Relaxed structures: TiSi

Films of TiSi with (010) faces were cut to different thicknesses. Each has the bulk's composition, and bare surfaces. The in-plane lattice was held at the bulk's, and all atoms relaxed.

The (010) surface of TiSi (Pnma), 3.6 Å film, relaxed in LDA (GPAW):
8
Lattice="4.9288 0 0 0 6.4082 0 0 0 14.798" pbc="T T F"
Si 0.515 2.972 6.357
Si 1.95 6.176 6.357
Ti 3.046 2.081 6.701
Ti 4.347 5.285 6.701
Ti 0.582 1.124 8.098
Ti 1.883 4.328 8.098
Si 2.979 0.232 8.441
Si 4.414 3.436 8.441

The (010) surface of TiSi (Pnma), 5.4 Å film, relaxed in LDA (GPAW):
12
Lattice="4.9288 0 0 0 6.4082 0 0 0 16.596" pbc="T T F"
Si 0.6 2.939 6.383
Si 1.865 6.143 6.383
Ti 3.052 2.08 6.651
Ti 4.342 5.284 6.651
Si 3.122 0.258 8.298
Ti 0.584 1.108 8.298
Si 4.271 3.463 8.298
Ti 1.881 4.312 8.298
Ti 3.052 2.08 9.945
Ti 4.342 5.284 9.945
Si 0.6 2.939 10.213
Si 1.865 6.143 10.213

The (010) surface of TiSi (Pnma), 7.2 Å film, relaxed in LDA (GPAW):
16
Lattice="4.9288 0 0 0 6.4082 0 0 0 18.394" pbc="T T F"
Si 0.529 2.968 6.4
Si 1.935 6.172 6.4
Ti 3.011 2.115 6.665
Ti 4.382 5.319 6.665
Ti 0.628 1.143 8.239
Ti 1.836 4.347 8.239
Si 3.184 0.29 8.323
Si 4.209 3.494 8.323
Si 0.72 2.914 10.071
Si 1.745 6.118 10.071
Ti 3.093 2.061 10.155
Ti 4.3 5.266 10.155
Ti 0.547 1.09 11.729
Ti 1.918 4.294 11.729
Si 2.994 0.237 11.994
Si 4.4 3.441 11.994
